Relaxed structures: SrTiO3

In SrTiO3, a fraction x of the Sr atoms was replaced by Ba. Every composition used one cell of 10 atoms with 2 of these sites, and the atoms and the lattice relaxed.

SrTiO3 (I4/mcm), relaxed in PBE (Quantum ESPRESSO):
{"group": "I4/mcm", "cell": {"a": 5.55, "c": 7.888}, "sites": [["O", "4a", 0, 0, 0.25], ["O", "8h", 0.2272, 0.2728, 0], ["Sr", "4b", 0, 0.5, 0.25], ["Ti", "4c", 0, 0, 0]]}

BaSrTi2O6 (Fm-3m), unstable to distortion according to a learned potential, relaxed in PBE (Quantum ESPRESSO):
{"group": "Fm-3m", "cell": {"a": 7.953}, "sites": [["Ba", "4a", 0, 0, 0], ["O", "24d", 0, 0.25, 0.25], ["Sr", "4b", 0, 0, 0.5], ["Ti", "8c", 0.25, 0.25, 0.25]]}
